Relaxed structures: GeBiGa3Te7

In GeBiGa3Te7, every Bi atom was replaced by Sc, Y or In. Each began in the structure of GeBiGa3Te7, and the atoms and the lattice relaxed within its symmetry.

GeScGa3Te7 (P3m1), unstable to distortion according to a learned potential, relaxed in rVV10:
{"group": "P3m1", "cell": {"a": 4.145, "c": 23.434}, "sites": [["Ga", "1b", "1/3", "2/3", 0.3393], ["Ga", "1c", "2/3", "1/3", 0.6628], ["Ga", "1c", "2/3", "1/3", 0.9076], ["Ge", "1a", 0, 0, 0.5017], ["Sc", "1b", "1/3", "2/3", 0.0801], ["Te", "1a", 0, 0, 0.0023], ["Te", "1a", 0, 0, 0.2808], ["Te", "1a", 0, 0, 0.723], ["Te", "1b", "1/3", "2/3", 0.5762], ["Te", "1b", "1/3", "2/3", 0.8491], ["Te", "1c", "2/3", "1/3", 0.1497], ["Te", "1c", "2/3", "1/3", 0.4272]]}

GeYGa3Te7 (P3m1), unstable to distortion according to a learned potential, relaxed in rVV10:
{"group": "P3m1", "cell": {"a": 4.197, "c": 23.555}, "sites": [["Ga", "1b", "1/3", "2/3", 0.3425], ["Ga", "1c", "2/3", "1/3", 0.6619], ["Ga", "1c", "2/3", "1/3", 0.9024], ["Ge", "1a", 0, 0, 0.5031], ["Te", "1a", 0, 0, 0.2855], ["Te", "1a", 0, 0, 0.7211], ["Te", "1a", 0, 0, 0.9953], ["Te", "1b", "1/3", "2/3", 0.5766], ["Te", "1b", "1/3", "2/3", 0.845], ["Te", "1c", "2/3", "1/3", 0.1566], ["Te", "1c", "2/3", "1/3", 0.4302], ["Y", "1b", "1/3", "2/3", 0.0799]]}

GeInGa3Te7 (P3m1), unstable to distortion according to a learned potential, relaxed in rVV10:
{"group": "P3m1", "cell": {"a": 4.233, "c": 22.575}, "sites": [["Ga", "1b", "1/3", "2/3", 0.3376], ["Ga", "1c", "2/3", "1/3", 0.6643], ["Ga", "1c", "2/3", "1/3", 0.9108], ["Ge", "1a", 0, 0, 0.5011], ["In", "1b", "1/3", "2/3", 0.0824], ["Te", "1a", 0, 0, 0.2771], ["Te", "1a", 0, 0, 0.7251], ["Te", "1a", 0, 0, 0.9957], ["Te", "1b", "1/3", "2/3", 0.5768], ["Te", "1b", "1/3", "2/3", 0.849], ["Te", "1c", "2/3", "1/3", 0.1547], ["Te", "1c", "2/3", "1/3", 0.4254]]}

GeInGa3Te7 (P3m1), held on the lattice of GeBiGa3Te7, relaxed in r2SCAN+rVV10:
{"group": "P3m1", "cell": {"a": 4.1, "c": 23.62}, "sites": [["Ga", "1b", "1/3", "2/3", 0.3463], ["Ga", "1c", "2/3", "1/3", 0.6564], ["Ga", "1c", "2/3", "1/3", 0.9136], ["Ge", "1a", 0, 0, 0.5014], ["In", "1b", "1/3", "2/3", 0.0782], ["Te", "1a", 0, 0, 0.29], ["Te", "1a", 0, 0, 0.7128], ["Te", "1a", 0, 0, 0.995], ["Te", "1b", "1/3", "2/3", 0.5726], ["Te", "1b", "1/3", "2/3", 0.8564], ["Te", "1c", "2/3", "1/3", 0.147], ["Te", "1c", "2/3", "1/3", 0.4302]]}

GeInGa3Te7 (P3m1), held on the lattice of GeBiGa3Te7, relaxed in rVV10:
{"group": "P3m1", "cell": {"a": 4.225, "c": 23.317}, "sites": [["Ga", "1b", "1/3", "2/3", 0.3393], ["Ga", "1c", "2/3", "1/3", 0.6625], ["Ga", "1c", "2/3", "1/3", 0.9116], ["Ge", "1a", 0, 0, 0.501], ["In", "1b", "1/3", "2/3", 0.0814], ["Te", "1a", 0, 0, 0.2808], ["Te", "1a", 0, 0, 0.7212], ["Te", "1a", 0, 0, 0.9963], ["Te", "1b", "1/3", "2/3", 0.5751], ["Te", "1b", "1/3", "2/3", 0.852], ["Te", "1c", "2/3", "1/3", 0.1521], ["Te", "1c", "2/3", "1/3", 0.4269]]}
